Relaxed structures: TlCuSe

One point defect at a time was put into TlCuSe: Cu vacancy; Tl vacancy; Se-on-Tl antisite. The perfect cell has 24 atoms. Its lattice was held, and the atoms relaxed.

A neutral Cu vacancy in TlCuSe (P4/nmm), 24-atom cell, relaxed in r2SCAN+rVV10 (VASP):
{"group": "I-4m2", "cell": {"a": 8.042, "c": 16.618}, "sites": [["Cu", "2b", 0, 0, 0.5], ["Cu", "4f", 0, 0.5, 0.5041], ["Cu", "8g", 0.2498, 0.2498, 0.5], ["Se", "8i", 0, 0.2465, 0.591], ["Se", "8i", 0, 0.2527, 0.0867], ["Tl", "8i", 0, 0.2408, 0.8309], ["Tl", "8i", 0, 0.2603, 0.3264]]}

A neutral Cu vacancy in TlCuSe (P4/nmm), 24-atom cell, relaxed in rev-vdW-DF2 (VASP):
{"group": "I-4m2", "cell": {"a": 8.184, "c": 16.316}, "sites": [["Cu", "2b", 0, 0, 0.5], ["Cu", "4f", 0, 0.5, 0.5044], ["Cu", "8g", 0.2495, 0.2495, 0.5], ["Se", "8i", 0, 0.2462, 0.5926], ["Se", "8i", 0, 0.253, 0.0876], ["Tl", "8i", 0, 0.2413, 0.8323], ["Tl", "8i", 0, 0.2598, 0.3271]]}

A neutral Tl vacancy in TlCuSe (P4/nmm), 24-atom cell, relaxed in r2SCAN+rVV10 (VASP):
{"group": "I4mm", "cell": {"a": 8.042, "c": 16.618}, "sites": [["Cu", "8d", 0, 0.2435, 0.7454], ["Cu", "8d", 0, 0.2453, 0.2506], ["Se", "2a", 0, 0, 0.3429], ["Se", "2a", 0, 0, 0.8412], ["Se", "4b", 0, 0.5, 0.3369], ["Se", "8c", 0.245, 0.245, 0.1599], ["Tl", "2a", 0, 0, 0.5819], ["Tl", "4b", 0, 0.5, 0.078], ["Tl", "8c", 0.2469, 0.2469, 0.9259]]}

A neutral Tl vacancy in TlCuSe (P4/nmm), 24-atom cell, relaxed in rev-vdW-DF2 (VASP):
{"group": "I4mm", "cell": {"a": 8.184, "c": 16.316}, "sites": [["Cu", "8d", 0, 0.2437, 0.7446], ["Cu", "8d", 0, 0.2442, 0.2512], ["Se", "2a", 0, 0, 0.3455], ["Se", "2a", 0, 0, 0.8422], ["Se", "4b", 0, 0.5, 0.3379], ["Se", "8c", 0.2442, 0.2442, 0.1586], ["Tl", "2a", 0, 0, 0.583], ["Tl", "4b", 0, 0.5, 0.079], ["Tl", "8c", 0.2461, 0.2461, 0.9252]]}

A neutral Se-on-Tl antisite in TlCuSe (P4/nmm), 24-atom cell, spin-polarized, relaxed in r2SCAN+rVV10 (VASP):
{"group": "I4mm", "cell": {"a": 8.042, "c": 16.618}, "sites": [["Cu", "8d", 0, 0.2564, 0.2524], ["Cu", "8d", 0, 0.2677, 0.749], ["Se", "2a", 0, 0, 0.3332], ["Se", "2a", 0, 0, 0.8275], ["Se", "2a", 0, 0, 0.9775], ["Se", "4b", 0, 0.5, 0.3468], ["Se", "8c", 0.247, 0.247, 0.1636], ["Tl", "2a", 0, 0, 0.587], ["Tl", "4b", 0, 0.5, 0.079], ["Tl", "8c", 0.2357, 0.2357, 0.4408]]}

A neutral Se-on-Tl antisite in TlCuSe (P4/nmm), 24-atom cell, spin-polarized, relaxed in rev-vdW-DF2 (VASP):
{"group": "I4mm", "cell": {"a": 8.184, "c": 16.316}, "sites": [["Cu", "8d", 0, 0.2551, 0.2531], ["Cu", "8d", 0, 0.2693, 0.748], ["Se", "2a", 0, 0, 0.3363], ["Se", "2a", 0, 0, 0.8269], ["Se", "2a", 0, 0, 0.9818], ["Se", "4b", 0, 0.5, 0.3483], ["Se", "8c", 0.2458, 0.2458, 0.1622], ["Tl", "2a", 0, 0, 0.5882], ["Tl", "4b", 0, 0.5, 0.0798], ["Tl", "8c", 0.2396, 0.2396, 0.4395]]}
